Relaxed structures: Ge2Si

In Ge2Si, every Ge atom was replaced by C or Sn. Each began in the structure of Ge2Si, and the atoms and the lattice relaxed within its symmetry.

Ge2Si (P3m1), relaxed in LDA (VASP):
{"group": "P3m1", "cell": {"a": 3.938, "c": 9.64}, "sites": [["Ge", "1a", 0, 0, 0.3294], ["Ge", "1b", "1/3", "2/3", 0.0001], ["Ge", "1c", "2/3", "1/3", 0.4167], ["Ge", "1c", "2/3", "1/3", 0.6706], ["Si", "1a", 0, 0, 0.0816], ["Si", "1b", "1/3", "2/3", 0.7515]]}

C2Si (P3m1), relaxed in r2SCAN (our DFT code):
{"group": "P3m1", "cell": {"a": 2.93, "c": 7.176}, "sites": [["C", "1a", 0, 0, 0.3531], ["C", "1b", "1/3", "2/3", 0.998], ["C", "1c", "2/3", "1/3", 0.4276], ["C", "1c", "2/3", "1/3", 0.6423], ["Si", "1a", 0, 0, 0.091], ["Si", "1b", "1/3", "2/3", 0.738]]}

C2Si (P3m1), relaxed in PBEsol (GPAW):
{"group": "P3m1", "cell": {"a": 2.928, "c": 7.196}, "sites": [["C", "1a", 0, 0, 0.3545], ["C", "1b", "1/3", "2/3", 0.9977], ["C", "1c", "2/3", "1/3", 0.4272], ["C", "1c", "2/3", "1/3", 0.6402], ["Si", "1a", 0, 0, 0.0922], ["Si", "1b", "1/3", "2/3", 0.7382]]}

Sn2Si (P3m1), relaxed in r2SCAN (our DFT code):
{"group": "P3m1", "cell": {"a": 4.382, "c": 10.766}, "sites": [["Si", "1a", 0, 0, 0.0758], ["Si", "1b", "1/3", "2/3", 0.757], ["Sn", "1a", 0, 0, 0.317], ["Sn", "1b", "1/3", "2/3", 0], ["Sn", "1c", "2/3", "1/3", 0.4186], ["Sn", "1c", "2/3", "1/3", 0.6816]]}

Sn2Si (P3m1), relaxed in PBEsol (GPAW):
{"group": "P3m1", "cell": {"a": 4.363, "c": 10.698}, "sites": [["Si", "1a", 0, 0, 0.0749], ["Si", "1b", "1/3", "2/3", 0.7567], ["Sn", "1a", 0, 0, 0.3166], ["Sn", "1b", "1/3", "2/3", 0.0002], ["Sn", "1c", "2/3", "1/3", 0.4193], ["Sn", "1c", "2/3", "1/3", 0.6824]]}

Sn2Si (P3m1), relaxed in LDA (VASP):
{"group": "P3m1", "cell": {"a": 4.351, "c": 10.666}, "sites": [["Si", "1a", 0, 0, 0.075], ["Si", "1b", "1/3", "2/3", 0.7565], ["Sn", "1a", 0, 0, 0.317], ["Sn", "1b", "1/3", "2/3", 0.0002], ["Sn", "1c", "2/3", "1/3", 0.4193], ["Sn", "1c", "2/3", "1/3", 0.6821]]}
